Sr2CaIn2Sb4 (C2/m)

This crystal was derived from Ba2CaIn2Sb4 (C2/m) by replacing Ba by Sr.

Structure relaxed by r2SCAN in the program VASP. Also run on that structure: the hybrid HSE06 (VASP). Relaxed separately: PBEsol (VASP) and the machine-learned potential MACE-MPA-0.

Computing times, on virtual CPUs of a shared Intel Xeon server
Method | k-points | One run
r2SCAN (VASP) | 6×4×6 | not given
r2SCAN (GPAW) | 6×4×6 | 15 min on 8 CPUs
PBEsol (VASP) | 6×4×6 | not given
rMS-RPBEl (VASP) | 6×4×6 | not given
HSE06 (VASP) | 8×4×8 | not given
MACE-MPA-0 | n/a | under 1 s on 1 CPU
One run is the wall time to compute the 9-atom cell from scratch, at fixed geometry with those k-points, plus any analysis of its bands, orbitals and charges, which differs between methods. HSE06 (VASP) takes its exact exchange from every second k-point along each axis.

HSE06 tends to make a metal's bands too wide and its moments too large, so a GGA is often nearer to measurement. The density of states is a broadened average over interpolated bands, and can be 20% or more from the value at the Fermi level itself.

data_Sr2CaIn2Sb4
_symmetry_space_group_name_H-M 'C2/m'
_symmetry_Int_Tables_number 12
_cell_length_a 16.921
_cell_length_b 4.595
_cell_length_c 7.942
_cell_angle_alpha 90
_cell_angle_beta 107.65
_cell_angle_gamma 90
loop_
_atom_site_label
_atom_site_fract_x
_atom_site_fract_y
_atom_site_fract_z
Ca1 0 0 0
In1 0.3338 0 0.0025
Sb1 0.2157 0 0.2255
Sb2 0.4852 0 0.278
Sr1 0.1246 0 0.5563

Formation energy (eV/atom): r2SCAN gives −0.824, PBEsol gives −0.672, MACE-MPA-0 gives −0.668
Volume per atom (Å³): r2SCAN gives 32.69, PBEsol gives 30.96, MACE-MPA-0 gives 32.76
Bulk modulus (GPa): MACE-MPA-0 gives 26
Density of states within 0.4 eV of E_F (states/eV per atom): r2SCAN gives 0.16, HSE06 gives 0.11, PBEsol gives 0.25

It has no band gap in r2SCAN, and the states at the Fermi level are mainly Sb p and In s. It has none in HSE06 either.

At 0 K, MACE-MPA-0 finds a vibration that is very soft or unstable.